Relaxed structures: TaRuNi4

In TaRuNi4, every Ni atom was replaced by Fe, Cu or Pt. Each began in the structure of TaRuNi4, and the atoms and the lattice relaxed within its symmetry.

TaRuPt4 (F-43m), held on the lattice of TaRuNi4, relaxed in PBEsol:
{"group": "F-43m", "cell": {"a": 6.569}, "sites": [["Pt", "16e", 0.1246, 0.1246, 0.6246], ["Ru", "4c", 0.25, 0.25, 0.25], ["Ta", "4a", 0, 0, 0]]}

TaRuPt4 (F-43m), held on the lattice of TaRuNi4, relaxed in r2SCAN:
{"group": "F-43m", "cell": {"a": 6.596}, "sites": [["Pt", "16e", 0.1246, 0.1246, 0.6246], ["Ru", "4c", 0.25, 0.25, 0.25], ["Ta", "4a", 0, 0, 0]]}

TaRuPt4 (F-43m), held on the lattice of TaRuNi4, relaxed in HSE06:
{"group": "F-43m", "cell": {"a": 6.621}, "sites": [["Pt", "16e", 0.1245, 0.1245, 0.6245], ["Ru", "4c", 0.25, 0.25, 0.25], ["Ta", "4a", 0, 0, 0]]}
